Relaxed structures: Ti3Ta3Al2C4

In Ti3Ta3Al2C4, one Ti atom in 12 (site 3 of 3) was replaced by Zr, Nb or Hf. All runs used one cell of 48 atoms, in which the atoms and the lattice relaxed.

Ti3Ta3Al2C4 (P3m1), relaxed in r2SCAN:
{"group": "P3m1", "cell": {"a": 3.105, "c": 18.71}, "sites": [["Al", "1a", 0, 0, 0.2495], ["Al", "1a", 0, 0, 0.7523], ["C", "1b", "1/3", "2/3", 0.0718], ["C", "1b", "1/3", "2/3", 0.427], ["C", "1c", "2/3", "1/3", 0.5687], ["C", "1c", "2/3", "1/3", 0.9295], ["Ta", "1a", 0, 0, 0.0004], ["Ta", "1a", 0, 0, 0.4987], ["Ta", "1b", "1/3", "2/3", 0.6327], ["Ti", "1b", "1/3", "2/3", 0.8711], ["Ti", "1c", "2/3", "1/3", 0.1299], ["Ti", "1c", "2/3", "1/3", 0.3681]]}

Ti3Ta3Al2C4 (P3m1), relaxed in PBEsol:
{"group": "P3m1", "cell": {"a": 3.092, "c": 18.584}, "sites": [["Al", "1a", 0, 0, 0.2494], ["Al", "1a", 0, 0, 0.7528], ["C", "1b", "1/3", "2/3", 0.0721], ["C", "1b", "1/3", "2/3", 0.4266], ["C", "1c", "2/3", "1/3", 0.5686], ["C", "1c", "2/3", "1/3", 0.9295], ["Ta", "1a", 0, 0, 0.0005], ["Ta", "1a", 0, 0, 0.4984], ["Ta", "1b", "1/3", "2/3", 0.6325], ["Ti", "1b", "1/3", "2/3", 0.8716], ["Ti", "1c", "2/3", "1/3", 0.1297], ["Ti", "1c", "2/3", "1/3", 0.3682]]}

Zr substituting for Ti (site 3 of 3) in Ti3Ta3Al2C4 (P3m1), 1 in 12, relaxed in r2SCAN:
{"group": "P3m1", "cell": {"a": 6.23, "c": 18.77}, "sites": [["Al", "1c", "2/3", "1/3", 0.2492], ["Al", "1c", "2/3", "1/3", 0.7519], ["Al", "3d", 0.1668, 0.3336, 0.7519], ["Al", "3d", 0.175, 0.35, 0.2527], ["C", "1a", 0, 0, 0.5694], ["C", "1a", 0, 0, 0.9284], ["C", "1b", "1/3", "2/3", 0.0702], ["C", "1b", "1/3", "2/3", 0.4289], ["C", "3d", 0.0006, 0.5003, 0.928], ["C", "3d", 0.3324, 0.1662, 0.4282], ["C", "3d", 0.3392, 0.1696, 0.0691], ["C", "3d", 0.5, 0.0001, 0.5693], ["Ta", "1b", "1/3", "2/3", 0.6328], ["Ta", "1c", "2/3", "1/3", 0.4999], ["Ta", "1c", "2/3", "1/3", 0.9983], ["Ta", "3d", 0.1663, 0.3326, 0.4997], ["Ta", "3d", 0.1668, 0.3337, 0.9989], ["Ta", "3d", 0.3334, 0.1667, 0.6328], ["Ti", "1a", 0, 0, 0.3683], ["Ti", "1b", "1/3", "2/3", 0.87], ["Ti", "3d", 0.3331, 0.1666, 0.87], ["Ti", "3d", 0.5002, 0.0003, 0.3704], ["Ti", "3d", 0.5002, 0.0004, 0.1281], ["Zr", "1a", 0, 0, 0.1358]]}

Zr substituting for Ti (site 3 of 3) in Ti3Ta3Al2C4 (P3m1), 1 in 12, relaxed in PBEsol:
{"group": "P3m1", "cell": {"a": 6.204, "c": 18.646}, "sites": [["Al", "1c", "2/3", "1/3", 0.2491], ["Al", "1c", "2/3", "1/3", 0.7523], ["Al", "3d", 0.1668, 0.3336, 0.7523], ["Al", "3d", 0.1743, 0.3487, 0.2527], ["C", "1a", 0, 0, 0.5694], ["C", "1a", 0, 0, 0.9284], ["C", "1b", "1/3", "2/3", 0.0705], ["C", "1b", "1/3", "2/3", 0.4285], ["C", "3d", 0.0006, 0.5003, 0.9279], ["C", "3d", 0.3325, 0.1662, 0.4279], ["C", "3d", 0.3391, 0.1696, 0.0692], ["C", "3d", 0.5, 0.0001, 0.5692], ["Ta", "1b", "1/3", "2/3", 0.6325], ["Ta", "1c", "2/3", "1/3", 0.4996], ["Ta", "1c", "2/3", "1/3", 0.9983], ["Ta", "3d", 0.1663, 0.3327, 0.4994], ["Ta", "3d", 0.1669, 0.3337, 0.999], ["Ta", "3d", 0.3334, 0.1667, 0.6326], ["Ti", "1a", 0, 0, 0.3686], ["Ti", "1b", "1/3", "2/3", 0.8704], ["Ti", "3d", 0.3331, 0.1665, 0.8704], ["Ti", "3d", 0.5002, 0.0004, 0.3705], ["Ti", "3d", 0.5003, 0.0005, 0.1279], ["Zr", "1a", 0, 0, 0.1354]]}

Nb substituting for Ti (site 3 of 3) in Ti3Ta3Al2C4 (P3m1), 1 in 12, relaxed in r2SCAN:
{"group": "P3m1", "cell": {"a": 6.212, "c": 18.739}, "sites": [["Al", "1c", "2/3", "1/3", 0.2501], ["Al", "1c", "2/3", "1/3", 0.7523], ["Al", "3d", 0.1666, 0.3333, 0.7521], ["Al", "3d", 0.1693, 0.3387, 0.2501], ["C", "1a", 0, 0, 0.5688], ["C", "1a", 0, 0, 0.9293], ["C", "1b", "1/3", "2/3", 0.0716], ["C", "1b", "1/3", "2/3", 0.4274], ["C", "3d", 0.0001, 0.5, 0.9289], ["C", "3d", 0.3331, 0.1665, 0.4274], ["C", "3d", 0.3363, 0.1682, 0.071], ["C", "3d", 0.5, 0, 0.5688], ["Nb", "1a", 0, 0, 0.132], ["Ta", "1b", "1/3", "2/3", 0.6326], ["Ta", "1c", "2/3", "1/3", 0.0007], ["Ta", "1c", "2/3", "1/3", 0.499], ["Ta", "3d", 0.1666, 0.3332, 0.4988], ["Ta", "3d", 0.1667, 0.3333, 0], ["Ta", "3d", 0.3333, 0.1666, 0.6326], ["Ti", "1a", 0, 0, 0.368], ["Ti", "1b", "1/3", "2/3", 0.8707], ["Ti", "3d", 0, 0.5, 0.3686], ["Ti", "3d", 0.0003, 0.5002, 0.13], ["Ti", "3d", 0.333, 0.1665, 0.8706]]}

Nb substituting for Ti (site 3 of 3) in Ti3Ta3Al2C4 (P3m1), 1 in 12, relaxed in PBEsol:
{"group": "P3m1", "cell": {"a": 6.187, "c": 18.61}, "sites": [["Al", "1c", "2/3", "1/3", 0.25], ["Al", "1c", "2/3", "1/3", 0.7527], ["Al", "3d", 0.1666, 0.3333, 0.7526], ["Al", "3d", 0.1691, 0.3382, 0.2501], ["C", "1a", 0, 0, 0.5687], ["C", "1a", 0, 0, 0.9293], ["C", "1b", "1/3", "2/3", 0.0718], ["C", "1b", "1/3", "2/3", 0.4271], ["C", "3d", 0.0001, 0.5, 0.929], ["C", "3d", 0.3331, 0.1666, 0.427], ["C", "3d", 0.3365, 0.1682, 0.0712], ["C", "3d", 0.5, 0, 0.5687], ["Nb", "1a", 0, 0, 0.1317], ["Ta", "1b", "1/3", "2/3", 0.6324], ["Ta", "1c", "2/3", "1/3", 0.0007], ["Ta", "1c", "2/3", "1/3", 0.4987], ["Ta", "3d", 0.1666, 0.3332, 0.4986], ["Ta", "3d", 0.1667, 0.3334, 0.0001], ["Ta", "3d", 0.3333, 0.1666, 0.6324], ["Ti", "1a", 0, 0, 0.3682], ["Ti", "1b", "1/3", "2/3", 0.8712], ["Ti", "3d", 0, 0.5, 0.3687], ["Ti", "3d", 0.0004, 0.5002, 0.1298], ["Ti", "3d", 0.333, 0.1665, 0.8711]]}

Hf substituting for Ti (site 3 of 3) in Ti3Ta3Al2C4 (P3m1), 1 in 12, relaxed in r2SCAN:
{"group": "P3m1", "cell": {"a": 6.226, "c": 18.757}, "sites": [["Al", "1c", "2/3", "1/3", 0.2493], ["Al", "1c", "2/3", "1/3", 0.7519], ["Al", "3d", 0.1667, 0.3335, 0.7519], ["Al", "3d", 0.1733, 0.3467, 0.2521], ["C", "1a", 0, 0, 0.5693], ["C", "1a", 0, 0, 0.9285], ["C", "1b", "1/3", "2/3", 0.0705], ["C", "1b", "1/3", "2/3", 0.4285], ["C", "3d", 0.0005, 0.5003, 0.9283], ["C", "3d", 0.3326, 0.1663, 0.4279], ["C", "3d", 0.3378, 0.1689, 0.0697], ["C", "3d", 0.5, 0, 0.5691], ["Hf", "1a", 0, 0, 0.1348], ["Ta", "1b", "1/3", "2/3", 0.6328], ["Ta", "1c", "2/3", "1/3", 0.4996], ["Ta", "1c", "2/3", "1/3", 0.9989], ["Ta", "3d", 0.1664, 0.3328, 0.4994], ["Ta", "3d", 0.1669, 0.3339, 0.9991], ["Ta", "3d", 0.3334, 0.1667, 0.6328], ["Ti", "1a", 0, 0, 0.3683], ["Ti", "1b", "1/3", "2/3", 0.8702], ["Ti", "3d", 0, 0.5, 0.1286], ["Ti", "3d", 0.3333, 0.1667, 0.8702], ["Ti", "3d", 0.5001, 0.0003, 0.3699]]}

Hf substituting for Ti (site 3 of 3) in Ti3Ta3Al2C4 (P3m1), 1 in 12, relaxed in PBEsol:
{"group": "P3m1", "cell": {"a": 6.199, "c": 18.635}, "sites": [["Al", "1c", "2/3", "1/3", 0.2492], ["Al", "1c", "2/3", "1/3", 0.7524], ["Al", "3d", 0.1667, 0.3335, 0.7524], ["Al", "3d", 0.173, 0.346, 0.2521], ["C", "1a", 0, 0, 0.5692], ["C", "1a", 0, 0, 0.9285], ["C", "1b", "1/3", "2/3", 0.0707], ["C", "1b", "1/3", "2/3", 0.4281], ["C", "3d", 0.0005, 0.5002, 0.9282], ["C", "3d", 0.3326, 0.1663, 0.4276], ["C", "3d", 0.3378, 0.1689, 0.0698], ["C", "3d", 0.5, 0, 0.5691], ["Hf", "1a", 0, 0, 0.1346], ["Ta", "1b", "1/3", "2/3", 0.6325], ["Ta", "1c", "2/3", "1/3", 0.4994], ["Ta", "1c", "2/3", "1/3", 0.9988], ["Ta", "3d", 0.1664, 0.3328, 0.4992], ["Ta", "3d", 0.167, 0.3339, 0.9992], ["Ta", "3d", 0.3334, 0.1667, 0.6325], ["Ti", "1a", 0, 0, 0.3686], ["Ti", "1b", "1/3", "2/3", 0.8706], ["Ti", "3d", 0.3332, 0.1666, 0.8706], ["Ti", "3d", 0.5001, 0.0001, 0.1283], ["Ti", "3d", 0.5002, 0.0003, 0.37]]}
